Relaxed structures: Ca3GeO

In Ca3GeO, one Ca atom in 21 was replaced by Cu, Zr or Ba. All runs used one cell of 35 atoms, in which the atoms and the lattice relaxed.

Cu substituting for Ca in Ca3GeO (Pm-3m), 1 in 21, relaxed in r2SCAN:
35
Lattice="4.6183 -4.7241 -4.7034 -4.6165 -0.0062 -9.3989 9.2362 4.7221 0.0016" pbc="T T T"
O -2.183 -2.379 -11.761
Cu 0.002 -2.368 -11.751
O 2.187 -2.357 -11.741
Ca 4.573 -2.265 -11.721
Ca 7.153 0.028 -11.742
Ge 4.647 4.623 -9.467
Ca 2.018 -2.36 -9.437
Ge 4.623 -0.015 -9.431
Ca 2.311 2.355 -9.398
Ca 7.188 2.385 -9.435
Ge 9.244 -0.054 -9.327
Ge -0.026 0.087 -9.33
Ca 4.615 -2.385 -7.296
Ca 4.652 2.261 -7.201
O 2.31 -2.365 -7.052
O 6.916 -2.368 -7.055
Ca 6.928 -0.004 -7.051
Ca 11.592 -0.006 -7.058
O 2.327 2.37 -7.059
Ca -2.455 0.038 -7.045
Ca 2.264 -0.002 -7.044
O 6.94 2.36 -7.047
Ca 9.241 2.377 -6.805
Ge 4.612 0.046 -4.774
Ca 2.601 -2.37 -4.666
Ca 6.667 -2.393 -4.667
Ge 0.001 -0.003 -4.7
Ge 9.233 0.007 -4.671
Ca 2.418 2.358 -4.724
Ca 6.819 2.358 -4.674
Ca 2.456 -0.043 -2.355
Ca 6.703 -0.036 -2.36
Ca 9.282 2.257 -2.381
O 6.91 2.346 -2.339
Ca 4.585 2.455 -2.197

Cu substituting for Ca in Ca3GeO (Pm-3m), 1 in 21, relaxed in PBEsol:
35
Lattice="4.5828 -4.6908 -4.6695 -4.5812 -0.0074 -9.3299 9.1656 4.6886 0.0021" pbc="T T T"
O -2.165 -2.363 -11.675
Cu 0.002 -2.353 -11.665
O 2.168 -2.342 -11.655
Ca 7.098 0.027 -11.657
Ca 4.537 -2.253 -11.633
Ca 2.003 -2.344 -9.367
Ge 4.588 -0.015 -9.364
Ca 7.134 2.366 -9.365
Ge 4.613 4.589 -9.397
Ge 9.173 -0.052 -9.262
Ge -0.027 0.085 -9.261
Ca 2.293 2.337 -9.329
Ca 4.58 -2.369 -7.241
Ca 4.616 2.245 -7.147
O 6.864 -2.351 -7.002
O 2.292 -2.349 -7
Ca -2.44 0.036 -6.993
Ca 2.247 -0.003 -6.992
Ca 6.875 -0.005 -6.999
Ca 11.503 -0.006 -7.006
O 6.886 2.342 -6.996
O 2.306 2.352 -7.006
Ca 9.17 2.36 -6.757
Ge 0.001 -0.003 -4.665
Ge 4.577 0.043 -4.736
Ca 2.399 2.341 -4.688
Ca 2.582 -2.353 -4.633
Ca 6.616 -2.375 -4.633
Ge 9.162 0.006 -4.634
Ca 6.768 2.34 -4.64
Ca 9.213 2.244 -2.365
Ca 2.442 -0.043 -2.337
Ca 6.652 -0.036 -2.341
O 6.861 2.33 -2.322
Ca 4.551 2.437 -2.182

Zr substituting for Ca in Ca3GeO (Pm-3m), 1 in 21, spin-polarized, relaxed in r2SCAN:
35
Lattice="4.6908 -4.6774 -4.6818 -4.6996 -0.0061 -9.3662 9.4061 4.7023 -0.0004" pbc="T T T"
Ge -0.025 -4.624 -13.981
Ca 4.676 -2.421 -11.724
Zr -0.005 -2.341 -11.707
O 2.348 -2.328 -11.715
Ca 2.42 0.015 -11.713
Ca 6.977 0.006 -11.702
O 7.049 2.349 -11.7
Ca 2.301 -2.308 -9.385
Ca 7.028 -2.33 -9.367
Ge 0.016 -0.057 -9.433
Ge 4.699 0.015 -9.362
Ge 9.388 0.075 -9.427
Ca 2.353 2.349 -9.366
Ca 7.127 2.335 -9.373
Ca 4.699 -2.397 -7.055
Ca -0.009 -2.279 -6.993
O 2.345 -2.338 -7.024
O 7.052 -2.328 -7.034
Ca -2.462 0.012 -7.026
Ca 2.405 -0.014 -7.007
Ca 7.048 0.013 -7.024
Ca 11.692 0.04 -7.041
O 2.348 2.329 -7.026
Ca 4.702 2.362 -7.047
O 7.044 2.355 -7.014
Ca 2.39 -2.367 -4.663
Ca 6.97 -2.308 -4.675
Ge 0 0.001 -4.683
Ge 9.397 0.011 -4.686
Ca 7.068 2.357 -4.682
Ge 4.708 -0.048 -4.621
Ca 2.462 -0.011 -2.34
Ca 4.703 2.342 -2.319
O 7.058 2.375 -2.341
Ca 9.421 2.447 -2.324

Zr substituting for Ca in Ca3GeO (Pm-3m), 1 in 21, spin-polarized, relaxed in PBEsol:
35
Lattice="4.6516 -4.6501 -4.6493 -4.648 0.0042 -9.2993 9.3021 4.6543 -0.0052" pbc="T T T"
Ge 0.001 -4.565 -13.86
O -2.266 -2.317 -11.613
Zr 0.003 -2.321 -11.625
O 2.273 -2.325 -11.636
Ca 4.628 -2.334 -11.642
Ca 6.988 0.006 -11.623
Ge 0.006 -0.076 -9.39
Ge 9.301 0.08 -9.381
Ca 2.293 -2.322 -9.31
Ca 6.947 -2.322 -9.308
Ge 4.652 0.009 -9.305
Ca 2.328 2.332 -9.303
Ca 7.026 2.323 -9.299
Ca 0.002 -2.313 -6.962
O 2.327 -2.323 -6.975
Ca 4.652 -2.333 -6.988
O 6.984 -2.313 -6.989
Ca -2.38 0.003 -6.968
Ca 2.327 -0.008 -6.976
Ca 6.978 0.005 -6.978
Ca 11.63 0.017 -6.979
O 2.316 2.313 -6.981
Ca 4.651 2.322 -6.974
O 6.972 2.322 -6.966
Ca 6.93 -2.314 -4.656
Ge 0.001 0.002 -4.65
Ge 9.305 0 -4.65
Ca 2.362 -2.324 -4.64
Ge 4.655 -0.071 -4.574
Ca 7.009 2.331 -4.647
Ca 2.383 0.002 -2.333
Ca 6.968 0.003 -2.332
Ca 4.654 2.337 -2.332
O 6.989 2.347 -2.325
Ca 9.329 2.343 -2.313

Ba substituting for Ca in Ca3GeO (Pm-3m), 1 in 21, relaxed in r2SCAN:
35
Lattice="4.7778 -4.7276 -4.7267 -4.7799 -0.0034 -9.4521 9.5587 4.7285 0.0023" pbc="T T T"
Ba -0.002 -2.367 -11.815
O 2.59 -2.367 -11.809
Ca 4.856 -2.409 -11.801
Ca 2.501 -0.006 -11.81
Ca 7.054 0.001 -11.818
Ca 2.389 2.361 -9.451
Ca 2.553 -2.359 -9.433
Ca 7.164 -2.353 -9.429
Ge 9.556 -0.055 -9.397
Ge 0.034 0.046 -9.403
Ge 4.782 -0.007 -9.433
Ca 6.999 2.358 -9.446
Ca 0 -2.379 -7.216
O 2.388 -2.365 -7.089
O 7.161 -2.376 -7.071
Ca -2.268 -0.009 -7.083
Ca 2.435 0.003 -7.081
Ca 7.168 -0.001 -7.088
Ca 11.9 -0.005 -7.095
O 2.411 2.377 -7.078
O 7.174 2.374 -7.105
Ca 4.777 -2.351 -6.962
Ca 4.769 2.428 -7.041
Ge 4.78 0.053 -4.779
Ca 2.224 -2.371 -4.745
Ca 7.337 -2.36 -4.73
Ge 0 -0.001 -4.726
Ge 9.553 0.005 -4.743
Ca 7.172 2.351 -4.747
Ca 2.267 0.007 -2.369
Ca 4.789 2.297 -2.409
O 7.146 2.349 -2.371
Ca 9.48 2.408 -2.375
O 11.745 2.365 -2.367
Ge 9.524 4.68 -0.047

Ba substituting for Ca in Ca3GeO (Pm-3m), 1 in 21, relaxed in PBEsol:
35
Lattice="4.7449 -4.6878 -4.687 -4.7473 -0.0031 -9.3733 9.4934 4.6893 0.0021" pbc="T T T"
Ca 4.819 -2.379 -11.701
Ba -0.002 -2.347 -11.717
O 2.569 -2.346 -11.711
Ca 2.472 -0.005 -11.713
Ca 7.018 0.002 -11.718
Ca 2.518 -2.34 -9.356
Ca 7.12 -2.335 -9.352
Ge 4.749 -0.004 -9.352
Ca 2.373 2.342 -9.372
Ca 6.969 2.34 -9.368
Ge 0.033 0.039 -9.33
Ge 9.49 -0.049 -9.325
Ca 0 -2.358 -7.138
O 7.112 -2.355 -7.014
O 2.372 -2.345 -7.03
Ca -2.259 -0.007 -7.024
Ca 2.413 0.004 -7.022
Ca 7.119 0 -7.029
Ca 11.824 -0.005 -7.035
O 2.397 2.357 -7.02
Ca 4.738 2.404 -6.993
O 7.125 2.354 -7.044
Ca 4.744 -2.332 -6.921
Ca 2.226 -2.35 -4.704
Ca 7.268 -2.341 -4.689
Ge -0.001 -0.001 -4.686
Ge 4.747 0.048 -4.733
Ge 9.488 0.003 -4.705
Ca 7.117 2.334 -4.705
Ca 4.754 2.283 -2.378
O 7.095 2.33 -2.351
Ca 9.418 2.378 -2.357
Ca 2.258 0.005 -2.349
O 11.669 2.345 -2.347
Ge 9.459 4.648 -0.041
